Hexagonal ZrScC4 from first principles

This crystal was built from ZrTiB4 (P6/mmm) by replacing Ti by Sc, then replacing B by C.

Structure relaxed by r2SCAN in our DFT code. Also run on that structure: RPA@r2SCAN (VASP). Relaxed separately: the hybrid HSE06 (our DFT code) and PBEsol (our DFT code).

Computing times, on virtual CPUs of a shared AMD EPYC server
Method | k-points | One run
r2SCAN (our DFT code) | 14×14×6 | 30 s on 1 CPU
r2SCAN (VASP) | 14×14×6 | not given
PBEsol (our DFT code) | 14×14×6 | 18 s on 1 CPU
LAK (VASP) | 14×14×6 | not given
HSE06 (our DFT code) | 11×11×5 | 37 s on 2 CPUs
RPA@r2SCAN (VASP) | n/a | not given
One run is the wall time to compute the 6-atom cell from scratch, at fixed geometry with those k-points, plus any analysis of its bands, orbitals and charges, which differs between methods. The RPA's time for a cell covers about twenty starts of its program, on the primitive cell and several k-meshes, which count as one run.

A machine-learned potential finds that this structure, once disturbed, distorts and gains at least 552 meV per atom. The formation energy's elemental references include diamond-cubic C. The RPA's numerical error is about 5 meV per atom in a crystal with a clear gap and 15 in one without, or at times three times that, so it doesn't resolve smaller differences. HSE06 tends to make a metal's bands too wide and its moments too large, so a GGA is often nearer to measurement. The density of states is a broadened average over interpolated bands, and can be 20% or more from the value at the Fermi level itself.

Property | r2SCAN | HSE06 | PBEsol | RPA@r2SCAN
Formation energy (eV/atom) | 0.559 | 0.641 | 0.472 | 0.643
Volume per atom (Å³) | 8.78 | 8.62 | 8.56 | n/a
Bulk modulus (GPa) | n/a | 270 | 266 | n/a
Density of states at E_F (states/eV per atom) | 0.25 | 0.23 | 0.29 | n/a
Shear modulus (GPa) | n/a | 124 | 85 | n/a
Debye temperature from elasticity (K) | n/a | 741 | 618 | n/a
Highest phonon at Γ (cm⁻¹) | n/a | n/a | 667 | n/a

It has no band gap in r2SCAN, and the states at the Fermi level are mainly Sc d, C p and Zr d. It has none in HSE06 either.

At 0 K, PBEsol finds it unstable, with imaginary vibration at the zone centre (down to 166i cm⁻¹). In r2SCAN it is unstable against its elements.

The crystal is hexagonal (P6/mmm). Its primitive cell in POSCAR format:
ZrScC4
1.0
2.8205 0 0
-1.4102 2.4426 0
0 0 7.646
C Sc Zr
4 1 1
Direct
0.3333 0.6667 0.2561
0.6667 0.3333 0.7439
0.6667 0.3333 0.2561
0.3333 0.6667 0.7439
0 0 0.5
0 0 0